Relaxed structures: Ti2IrGe2

In Ti2IrGe2, one Ge atom in 12 (4-fold site) was replaced by Zn, As or Sb. All runs used one cell of 30 atoms, in which the atoms and the lattice relaxed.

Ti2IrGe2 (C2/m), relaxed in r2SCAN+D3(BJ)-ATM:
{"group": "C2/m", "cell": {"a": 9.62, "b": 3.907, "c": 9.382, "beta": 115.46}, "sites": [["Ge", "4i", 0.0524, 0.5, 0.3913], ["Ge", "4i", 0.1408, 0.5, 0.0467], ["Ir", "4i", 0.2119, 0.5, 0.8195], ["Ti", "4i", 0.0106, 0, 0.1795], ["Ti", "4i", 0.1766, 0, 0.6137]]}

Ti2IrGe2 (C2/m), relaxed in HSE06:
{"group": "C2/m", "cell": {"a": 9.602, "b": 3.903, "c": 9.424, "beta": 115.65}, "sites": [["Ge", "4i", 0.0525, 0.5, 0.3908], ["Ge", "4i", 0.1419, 0.5, 0.0455], ["Ir", "4i", 0.2121, 0.5, 0.8187], ["Ti", "4i", 0.0113, 0, 0.1788], ["Ti", "4i", 0.1769, 0, 0.6139]]}

Ti2IrGe2 (C2/m), relaxed in HISS:
{"group": "C2/m", "cell": {"a": 9.552, "b": 3.886, "c": 9.413, "beta": 115.7}, "sites": [["Ge", "4i", 0.0522, 0.5, 0.3905], ["Ge", "4i", 0.1418, 0.5, 0.0447], ["Ir", "4i", 0.2126, 0.5, 0.8185], ["Ti", "4i", 0.0105, 0, 0.1782], ["Ti", "4i", 0.1766, 0, 0.6134]]}

Zn substituting for Ge (4-fold site) in Ti2IrGe2 (C2/m), 1 in 12, relaxed in r2SCAN:
30
Lattice="-4.8183 -5.8442 -0.008 -4.8183 5.8442 -0.008 3.9998 0 -8.5499" pbc="T T T"
Ge 0.407 -3.92 -8.182
Ge 0.292 0 -8.15
Ge 0.407 3.92 -8.182
Ti -6.3 0 -7.092
Ir 1.246 -1.954 -7.01
Ti -1.417 -1.95 -7.024
Ti -1.417 1.95 -7.024
Ir 1.246 1.954 -7.01
Ir -3.641 0 -6.927
Ti -4.058 -1.969 -5.274
Ti 0.757 0 -5.267
Ti -4.058 1.969 -5.274
Ge -1.885 -3.904 -5.215
Ge -1.87 0 -5.223
Ge -1.885 3.904 -5.215
Ge -3.765 -3.891 -3.365
Ge -3.765 3.891 -3.365
Ti -1.582 -1.938 -3.285
Ti -6.393 0 -3.281
Ge -3.741 0 -3.342
Ti -1.582 1.938 -3.285
Ir -6.868 -1.945 -1.607
Ir -6.868 1.945 -1.607
Ti -4.232 -1.924 -1.522
Ir -2.052 0 -1.531
Ti 0.637 0 -1.539
Ti -4.232 1.924 -1.522
Ge -5.969 -3.875 -0.409
Zn -5.995 0 -0.353
Ge -5.969 3.875 -0.409

Zn substituting for Ge (4-fold site) in Ti2IrGe2 (C2/m), 1 in 12, relaxed in PBEsol:
30
Lattice="-4.8003 -5.8701 -0.0284 -4.8003 5.8701 -0.0284 3.9484 0 -8.3586" pbc="T T T"
Ge 0.353 -3.936 -7.987
Ge 0.353 3.936 -7.987
Ge 0.225 0 -7.941
Ti -6.324 0 -6.968
Ti -1.465 -1.962 -6.886
Ir 1.215 -1.957 -6.885
Ti -1.465 1.962 -6.886
Ir 1.215 1.957 -6.885
Ir -3.654 0 -6.806
Ti -4.061 -1.99 -5.18
Ti -4.061 1.99 -5.18
Ge -1.896 -3.92 -5.114
Ge -1.872 0 -5.122
Ti 0.736 0 -5.136
Ge -1.896 3.92 -5.114
Ge -3.774 -3.907 -3.311
Ge -3.744 0 -3.299
Ge -3.774 3.907 -3.311
Ti -1.594 -1.939 -3.236
Ti -6.388 0 -3.248
Ti -1.594 1.939 -3.236
Ir -6.844 -1.947 -1.593
Ir -6.844 1.947 -1.593
Ti -4.199 -1.937 -1.512
Ir -2.067 0 -1.479
Ti 0.648 0 -1.506
Ti -4.199 1.937 -1.512
Ge -5.929 -3.893 -0.463
Ge -5.929 3.893 -0.463
Zn -5.956 0 -0.393

Zn substituting for Ge (4-fold site) in Ti2IrGe2 (C2/m), 1 in 12, relaxed in r2SCAN+D3(BJ)-ATM:
30
Lattice="-4.8067 -5.8282 -0.0129 -4.8067 5.8282 -0.0129 3.9814 0 -8.5044" pbc="T T T"
Ge 0.392 -3.909 -8.139
Ge 0.278 0 -8.107
Ge 0.392 3.909 -8.139
Ti -6.292 0 -7.062
Ti -1.422 -1.945 -6.991
Ir 1.237 -1.948 -6.976
Ti -1.422 1.945 -6.991
Ir 1.237 1.948 -6.976
Ir -3.637 0 -6.898
Ge -1.884 -3.892 -5.19
Ti -4.055 -1.965 -5.248
Ge -1.869 0 -5.198
Ti 0.749 0 -5.235
Ti -4.055 1.965 -5.248
Ge -1.884 3.892 -5.19
Ge -3.762 -3.88 -3.353
Ge -3.762 3.88 -3.353
Ti -1.581 -1.933 -3.276
Ti -6.38 0 -3.279
Ge -3.737 0 -3.332
Ti -1.581 1.933 -3.276
Ir -6.854 -1.938 -1.605
Ir -6.854 1.938 -1.605
Ti -4.221 -1.92 -1.52
Ir -2.051 0 -1.524
Ti 0.635 0 -1.532
Ti -4.221 1.92 -1.52
Ge -5.951 -3.864 -0.417
Zn -5.975 0 -0.36
Ge -5.951 3.864 -0.417

Zn substituting for Ge (4-fold site) in Ti2IrGe2 (C2/m), 1 in 12, relaxed in HSE06:
30
Lattice="-4.8022 -5.8148 -0.003 -4.8022 5.8148 -0.003 3.9954 0 -8.5469" pbc="T T T"
Ge 0.426 -3.902 -8.181
Ge 0.426 3.902 -8.181
Ge 0.31 0 -8.149
Ti -6.271 0 -7.094
Ti -1.388 -1.949 -7.008
Ir 1.253 -1.945 -7.001
Ti -1.388 1.949 -7.008
Ir 1.253 1.945 -7.001
Ir -3.635 0 -6.894
Ti -4.044 -1.963 -5.26
Ti 0.757 0 -5.264
Ti -4.044 1.963 -5.26
Ge -1.871 -3.886 -5.209
Ge -1.852 0 -5.224
Ge -1.871 3.886 -5.209
Ge -3.755 -3.873 -3.357
Ge -3.755 3.873 -3.357
Ti -1.569 -1.923 -3.284
Ti -6.36 0 -3.278
Ge -3.725 0 -3.333
Ti -1.569 1.923 -3.284
Ir -6.847 -1.942 -1.611
Ir -6.847 1.942 -1.611
Ti -4.227 -1.912 -1.518
Ir -2.043 0 -1.53
Ti 0.626 0 -1.537
Ti -4.227 1.912 -1.518
Ge -5.953 -3.851 -0.399
Ge -5.953 3.851 -0.399
Zn -5.997 0 -0.332

As substituting for Ge (4-fold site) in Ti2IrGe2 (C2/m), 1 in 12, relaxed in r2SCAN:
30
Lattice="-4.8141 -5.8919 0.0253 -4.8141 5.8919 0.0253 4.0534 0 -8.5273" pbc="T T T"
Ge 0.386 -3.927 -8.107
Ge 0.481 0 -8.115
Ge 0.386 3.927 -8.107
Ti -1.404 -1.99 -6.953
Ir 1.263 -1.97 -6.976
Ir -3.504 0 -6.994
Ti -1.404 1.99 -6.953
Ir 1.263 1.97 -6.976
Ti -6.177 0 -6.925
Ge -1.85 -3.934 -5.166
Ti -4.034 -1.949 -5.197
Ge -1.849 0 -5.163
Ti 0.788 0 -5.225
Ti -4.034 1.949 -5.197
Ge -1.85 3.934 -5.166
Ge -3.731 -3.931 -3.307
Ti -1.55 -1.986 -3.278
Ti -6.362 0 -3.27
Ge -3.733 0 -3.316
Ti -1.55 1.986 -3.278
Ge -3.731 3.931 -3.307
Ti -4.17 -1.98 -1.521
Ir -6.86 -1.948 -1.478
Ir -2.04 0 -1.54
Ti 0.614 0 -1.536
Ir -6.86 1.948 -1.478
Ti -4.17 1.98 -1.521
Ge -6.005 -3.932 -0.366
As -5.932 0 -0.37
Ge -6.005 3.932 -0.366

As substituting for Ge (4-fold site) in Ti2IrGe2 (C2/m), 1 in 12, relaxed in PBEsol:
30
Lattice="-4.7986 -5.9066 0.0023 -4.7986 5.9066 0.0023 4.0007 0 -8.3519" pbc="T T T"
Ge 0.323 -3.935 -7.922
Ge 0.435 0 -7.938
Ge 0.323 3.935 -7.922
Ir -3.51 0 -6.915
Ti -1.448 -1.985 -6.839
Ir 1.23 -1.979 -6.845
Ti -6.203 0 -6.826
Ti -1.448 1.985 -6.839
Ir 1.23 1.979 -6.845
Ge -1.86 -3.944 -5.076
Ti -4.042 -1.939 -5.111
Ge -1.864 0 -5.076
Ti 0.765 0 -5.122
Ti -4.042 1.939 -5.111
Ge -1.86 3.944 -5.076
Ge -3.741 -3.938 -3.266
Ge -3.743 0 -3.273
Ge -3.741 3.938 -3.266
Ti -1.565 -1.998 -3.232
Ti -6.355 0 -3.246
Ti -1.565 1.998 -3.232
Ir -6.857 -1.956 -1.464
Ti -4.151 -1.976 -1.505
Ir -2.034 0 -1.52
Ti 0.627 0 -1.504
Ir -6.857 1.956 -1.464
Ti -4.151 1.976 -1.505
Ge -5.976 -3.942 -0.412
As -5.889 0 -0.443
Ge -5.976 3.942 -0.412

As substituting for Ge (4-fold site) in Ti2IrGe2 (C2/m), 1 in 12, relaxed in r2SCAN+D3(BJ)-ATM:
30
Lattice="-4.8027 -5.8748 0.0193 -4.8027 5.8748 0.0193 4.0334 0 -8.4825" pbc="T T T"
Ge 0.37 -3.915 -8.065
Ge 0.465 0 -8.072
Ge 0.37 3.915 -8.065
Ir -3.502 0 -6.968
Ti -1.409 -1.981 -6.922
Ir 1.254 -1.965 -6.942
Ti -6.173 0 -6.899
Ti -1.409 1.981 -6.922
Ir 1.254 1.965 -6.942
Ti -4.032 -1.942 -5.174
Ti 0.779 0 -5.195
Ti -4.032 1.942 -5.174
Ge -1.85 -3.922 -5.142
Ge -1.85 0 -5.14
Ge -1.85 3.922 -5.142
Ge -3.728 -3.919 -3.297
Ti -1.549 -1.98 -3.269
Ti -6.35 0 -3.266
Ge -3.73 0 -3.306
Ti -1.549 1.98 -3.269
Ge -3.728 3.919 -3.297
Ti -4.162 -1.973 -1.518
Ir -6.848 -1.943 -1.479
Ir -2.038 0 -1.535
Ti 0.612 0 -1.529
Ir -6.848 1.943 -1.479
Ti -4.162 1.973 -1.518
Ge -5.986 -3.92 -0.375
As -5.913 0 -0.382
Ge -5.986 3.92 -0.375

As substituting for Ge (4-fold site) in Ti2IrGe2 (C2/m), 1 in 12, relaxed in HSE06:
30
Lattice="-4.7877 -5.8771 0.0366 -4.7877 5.8771 0.0366 4.0513 0 -8.5207" pbc="T T T"
Ge 0.416 -3.917 -8.098
Ge 0.505 0 -8.109
Ge 0.416 3.917 -8.098
Ir 1.263 -1.963 -6.958
Ir -3.467 0 -6.973
Ir 1.263 1.963 -6.958
Ti -1.38 -1.988 -6.948
Ti -6.12 0 -6.902
Ti -1.38 1.988 -6.948
Ge -1.821 -3.923 -5.156
Ti -4.002 -1.946 -5.175
Ge -1.823 0 -5.151
Ti 0.798 0 -5.212
Ti -4.002 1.946 -5.175
Ge -1.821 3.923 -5.156
Ge -3.707 -3.92 -3.286
Ti -1.53 -1.982 -3.271
Ti -6.321 0 -3.254
Ge -3.71 0 -3.298
Ti -1.53 1.982 -3.271
Ge -3.707 3.92 -3.286
Ti -4.144 -1.979 -1.5
Ir -6.809 -1.938 -1.463
Ir -2.021 0 -1.538
Ti 0.609 0 -1.527
Ir -6.809 1.938 -1.463
Ti -4.144 1.979 -1.5
As -5.909 0 -0.35
Ge -5.986 -3.923 -0.344
Ge -5.986 3.923 -0.344

Sb substituting for Ge (4-fold site) in Ti2IrGe2 (C2/m), 1 in 12, relaxed in r2SCAN:
30
Lattice="-4.8349 -5.8957 0.0124 -4.8349 5.8957 0.0124 4.0491 0 -8.618" pbc="T T T"
Ge 0.392 -3.934 -8.221
Ge 0.563 0 -8.183
Ge 0.392 3.934 -8.221
Ti -1.371 -2.015 -6.953
Ir 1.283 -1.996 -7.042
Ti -6.247 0 -7.033
Ir -3.604 0 -7.003
Ti -1.371 2.015 -6.953
Ir 1.283 1.996 -7.042
Ti -4.07 -1.958 -5.261
Ti 0.774 0 -5.292
Ti -4.07 1.958 -5.261
Ge -1.875 -3.946 -5.218
Ge -1.876 0 -5.231
Ge -1.875 3.946 -5.218
Ge -3.784 -3.947 -3.39
Ti -6.422 0 -3.35
Ge -3.784 3.947 -3.39
Ti -1.576 -1.95 -3.338
Ge -3.765 0 -3.346
Ti -1.576 1.95 -3.338
Ir -6.941 -2.035 -1.586
Ti -4.202 -2 -1.579
Ir -2.043 0 -1.568
Ti 0.602 0 -1.584
Ir -6.941 2.035 -1.586
Ti -4.202 2 -1.579
Ge -6.013 -3.932 -0.372
Sb -5.98 0 -0.386
Ge -6.013 3.932 -0.372

Sb substituting for Ge (4-fold site) in Ti2IrGe2 (C2/m), 1 in 12, relaxed in PBEsol:
30
Lattice="-4.8124 -5.9183 -0.0065 -4.8124 5.9183 -0.0065 3.9969 0 -8.4497" pbc="T T T"
Ge 0.35 -3.955 -8.05
Ge 0.514 0 -8.004
Ge 0.35 3.955 -8.05
Ir 1.251 -2.009 -6.927
Ti -6.268 0 -6.939
Ir -3.62 0 -6.892
Ir 1.251 2.009 -6.927
Ti -1.41 -2.015 -6.847
Ti -1.41 2.015 -6.847
Ti -4.07 -1.969 -5.176
Ti 0.753 0 -5.188
Ti -4.07 1.969 -5.176
Ge -1.883 -3.96 -5.132
Ge -1.883 0 -5.142
Ge -1.883 3.96 -5.132
Ge -3.786 -3.961 -3.344
Ti -1.586 -1.954 -3.293
Ti -6.415 0 -3.322
Ge -3.77 0 -3.304
Ti -1.586 1.954 -3.293
Ge -3.786 3.961 -3.344
Ir -6.908 -2.039 -1.578
Ti -4.165 -2.007 -1.554
Ir -6.908 2.039 -1.578
Ti -4.165 2.007 -1.554
Ir -2.04 0 -1.541
Ti 0.609 0 -1.545
Ge -5.971 -3.948 -0.419
Sb -5.942 0 -0.421
Ge -5.971 3.948 -0.419

Sb substituting for Ge (4-fold site) in Ti2IrGe2 (C2/m), 1 in 12, relaxed in r2SCAN+D3(BJ)-ATM:
30
Lattice="-4.823 -5.8786 0.0084 -4.823 5.8786 0.0084 4.0321 0 -8.5764" pbc="T T T"
Ge 0.381 -3.923 -8.181
Ge 0.381 3.923 -8.181
Ge 0.548 0 -8.141
Ir 1.277 -1.991 -7.011
Ti -6.24 0 -7.007
Ir -3.601 0 -6.972
Ir 1.277 1.991 -7.011
Ti -1.373 -2.007 -6.923
Ti -1.373 2.007 -6.923
Ti 0.766 0 -5.264
Ge -1.873 -3.935 -5.194
Ti -4.065 -1.953 -5.237
Ge -1.874 0 -5.207
Ti -4.065 1.953 -5.237
Ge -1.873 3.935 -5.194
Ge -3.779 -3.936 -3.38
Ge -3.779 3.936 -3.38
Ti -1.573 -1.943 -3.329
Ti -6.408 0 -3.342
Ge -3.761 0 -3.337
Ti -1.573 1.943 -3.329
Ir -6.926 -2.029 -1.585
Ti -4.192 -1.994 -1.576
Ir -2.042 0 -1.562
Ti 0.6 0 -1.577
Ir -6.926 2.029 -1.585
Ti -4.192 1.994 -1.576
Ge -5.993 -3.921 -0.38
Sb -5.963 0 -0.39
Ge -5.993 3.921 -0.38

Sb substituting for Ge (4-fold site) in Ti2IrGe2 (C2/m), 1 in 12, relaxed in HSE06:
30
Lattice="-4.8116 -5.8839 0.0261 -4.8116 5.8839 0.0261 4.0539 0 -8.6035" pbc="T T T"
Ge 0.428 -3.925 -8.202
Ge 0.587 0 -8.169
Ge 0.428 3.925 -8.202
Ir 1.288 -1.986 -7.02
Ti -6.192 0 -6.999
Ir -3.569 0 -6.973
Ir 1.288 1.986 -7.02
Ti -1.345 -2.016 -6.94
Ti -1.345 2.016 -6.94
Ti 0.783 0 -5.275
Ge -1.846 -3.937 -5.2
Ti -4.035 -1.954 -5.235
Ge -1.846 0 -5.214
Ti -4.035 1.954 -5.235
Ge -1.846 3.937 -5.2
Ge -3.761 -3.94 -3.363
Ge -3.761 3.94 -3.363
Ti -1.558 -1.947 -3.324
Ti -6.377 0 -3.326
Ge -3.745 0 -3.324
Ti -1.558 1.947 -3.324
Ir -6.893 -2.026 -1.564
Ti -4.177 -1.994 -1.55
Ir -2.026 0 -1.563
Ti 0.596 0 -1.572
Ir -6.893 2.026 -1.564
Ti -4.177 1.994 -1.55
Sb -5.96 0 -0.362
Ge -5.995 -3.925 -0.349
Ge -5.995 3.925 -0.349

Sb substituting for Ge (4-fold site) in Ti2IrGe2 (C2/m), 1 in 12, relaxed in HISS:
30
Lattice="-4.7945 -5.8421 0.0355 -4.7945 5.8421 0.0355 4.0563 0 -8.6041" pbc="T T T"
Ge 0.44 -3.897 -8.201
Ge 0.599 0 -8.181
Ge 0.44 3.897 -8.201
Ir 1.295 -1.968 -7.014
Ti -6.154 0 -6.985
Ir -3.537 0 -6.96
Ir 1.295 1.968 -7.014
Ti -1.326 -2.009 -6.932
Ti -1.326 2.009 -6.932
Ti 0.791 0 -5.272
Ge -1.829 -3.911 -5.194
Ti -4.013 -1.941 -5.218
Ge -1.827 0 -5.208
Ti -4.013 1.941 -5.218
Ge -1.829 3.911 -5.194
Ge -3.739 -3.915 -3.351
Ge -3.739 3.915 -3.351
Ti -1.542 -1.938 -3.322
Ti -6.34 0 -3.315
Ge -3.723 0 -3.316
Ti -1.542 1.938 -3.322
Ir -2.016 0 -1.563
Ti 0.593 0 -1.566
Ir -6.867 -2.014 -1.546
Ti -4.16 -1.979 -1.54
Ir -6.867 2.014 -1.546
Ti -4.16 1.979 -1.54
Ge -5.974 -3.899 -0.327
Sb -5.942 0 -0.343
Ge -5.974 3.899 -0.327
